Tetragonal AgScGeS4 from first principles

This crystal was built from AgAlGeS4 (I-4) by replacing Al by Sc.

How was it computed?
Structure relaxed by HSE06 in our DFT code. Also run on that structure: RPA@r2SCAN (VASP). Relaxed separately: r2SCAN (our DFT code).

Computing times, on virtual CPUs of a shared Intel Xeon server
Method | k-points | One run
HSE06 (our DFT code) | 4×4×4 | 2.2 min on 2 CPUs
r2SCAN (our DFT code) | 6×6×6 | 2.1 min on 1 CPU
mBJ (VASP) | 6×6×6 | not given
DD-r2SCANH (VASP) | 3×3×3 | not given
RPA@r2SCAN (VASP) | n/a | not given
HSE06+BSE (VASP) | 6×6×6 | not given
One run is the wall time to compute the 7-atom cell from scratch, at fixed geometry with those k-points, plus any analysis of its bands, orbitals and charges, which differs between methods. One run of DD-r2SCANH (VASP) leaves out the run for its permittivity. Semilocal runs correct the energies, forces and stresses of HSE06 (our DFT code) for a coarse k-mesh, and a single run's time leaves them out. The time of a method with +BSE in its name includes its semilocal bands and screening, but not the run whose gap it borrows. The RPA's time for a cell covers about twenty starts of its program, on the primitive cell and several k-meshes, which count as one run.

The formation energy's elemental references include the S8 molecule. The RPA's numerical error is about 5 meV per atom in a crystal with a clear gap and 15 in one without, or at times three times that, so it doesn't resolve smaller differences.

What does the calculation predict?
Property | HSE06 | r2SCAN | RPA@r2SCAN
Band gap (eV) | 2.69 | 1.83 | n/a
Formation energy (eV/atom) | −0.898 | −0.919 | −0.935
Volume per atom (Å³) | 25.64 | 25.22 | n/a
Harmonic-mean electron mass (m_e) | n/a | 0.962 | n/a
Harmonic-mean hole mass (m_e) | n/a | 2.02 | n/a

In HSE06 the gap is indirect. Local-orbital LDA in the program CP2K disagrees on the volume per atom, giving 22.55 Å³. Excitons were added by the Bethe-Salpeter equation (HSE06+BSE, in VASP), on r2SCAN bands moved rigidly to the gap of HSE06. In tests, such excitons' binding energies lay 10 to 90% above those of published calculations. The ions are held still. In a polar crystal their screening weakens the real binding, at times severalfold if it is well under 1 eV. In HSE06+BSE, the lowest direct exciton's binding energy is 0.39 eV. The binding energy counts from the smallest direct gap, and that exciton is dark or weak.

What is known of its stability?
At 0 K, HSE06 finds no imaginary vibration at the zone centre.

Where are the atoms?
data_AgScGeS4
_symmetry_space_group_name_H-M 'I-4'
_symmetry_Int_Tables_number 82
_cell_length_a 5.99
_cell_length_b 5.99
_cell_length_c 10.005
_cell_angle_alpha 90
_cell_angle_beta 90
_cell_angle_gamma 90
loop_
_atom_site_label
_atom_site_fract_x
_atom_site_fract_y
_atom_site_fract_z
Sc1 0 0 0.5
S1 0.2852 0.2303 0.1337
Ge1 0.5 0 0.25
Ag1 0 0 0

Sc has 4 S at 2.46 Å; Ag has 4 S at 2.57 Å; Ge has 4 S at 2.22 Å.